Relaxed structures: Hf2TiNiSi4

In Hf2TiNiSi4, every Ti atom was replaced by V, Zr or Ta. Each began in the structure of Hf2TiNiSi4, and the atoms and the lattice relaxed within its symmetry.

Hf2TiNiSi4 (Pmm2), unstable to distortion according to a learned potential, relaxed in PBEsol (VASP):
{"group": "Pmm2", "cell": {"a": 3.741, "b": 6.764, "c": 4.786}, "sites": [["Hf", "1a", 0, 0, 0.1106], ["Hf", "1c", 0.5, 0, 0.6059], ["Ni", "1b", 0, 0.5, 0.9991], ["Si", "2g", 0, 0.2691, 0.6174], ["Si", "2h", 0.5, 0.2928, 0.9943], ["Ti", "1d", 0.5, 0.5, 0.4669]]}

Hf2VNiSi4 (Pmm2), unstable to distortion according to a learned potential, relaxed in PBEsol (VASP):
{"group": "Pmm2", "cell": {"a": 3.863, "b": 6.372, "c": 4.722}, "sites": [["Hf", "1a", 0, 0, 0.0996], ["Hf", "1c", 0.5, 0, 0.5933], ["Ni", "1b", 0, 0.5, 0.0461], ["Si", "2g", 0, 0.2863, 0.6007], ["Si", "2h", 0.5, 0.2969, 0.0004], ["V", "1d", 0.5, 0.5, 0.4647]]}

Hf2ZrNiSi4 (Pmm2), unstable to distortion according to a learned potential, relaxed in PBEsol (VASP):
{"group": "Pmm2", "cell": {"a": 3.726, "b": 6.97, "c": 4.92}, "sites": [["Hf", "1a", 0, 0, 0.1222], ["Hf", "1c", 0.5, 0, 0.6166], ["Ni", "1b", 0, 0.5, 0.9763], ["Si", "2g", 0, 0.2579, 0.633], ["Si", "2h", 0.5, 0.2875, 0.985], ["Zr", "1d", 0.5, 0.5, 0.455]]}

Hf2TaNiSi4 (Pmm2), unstable to distortion according to a learned potential, relaxed in PBEsol (VASP):
{"group": "Pmm2", "cell": {"a": 3.768, "b": 6.809, "c": 4.761}, "sites": [["Hf", "1a", 0, 0, 0.0999], ["Hf", "1c", 0.5, 0, 0.5981], ["Ni", "1b", 0, 0.5, 0.9984], ["Si", "2g", 0, 0.2653, 0.6208], ["Si", "2h", 0.5, 0.2919, 0.9994], ["Ta", "1d", 0.5, 0.5, 0.4693]]}

Hf2VNiSi4 (Pmm2), held on the lattice of Hf2TiNiSi4, relaxed in r2SCAN (VASP):
{"group": "Pmm2", "cell": {"a": 3.738, "b": 6.789, "c": 4.86}, "sites": [["Hf", "1a", 0, 0, 0.0966], ["Hf", "1c", 0.5, 0, 0.5984], ["Ni", "1b", 0, 0.5, 0.0025], ["Si", "2g", 0, 0.2784, 0.6154], ["Si", "2h", 0.5, 0.2971, 0.002], ["V", "1d", 0.5, 0.5, 0.4738]]}

Hf2VNiSi4 (Pmm2), held on the lattice of Hf2TiNiSi4, relaxed in PBEsol (VASP):
{"group": "Pmm2", "cell": {"a": 3.741, "b": 6.763, "c": 4.786}, "sites": [["Hf", "1a", 0, 0, 0.0961], ["Hf", "1c", 0.5, 0, 0.5962], ["Ni", "1b", 0, 0.5, 0.0105], ["Si", "2g", 0, 0.2793, 0.6079], ["Si", "2h", 0.5, 0.295, 0.0077], ["V", "1d", 0.5, 0.5, 0.4719]]}
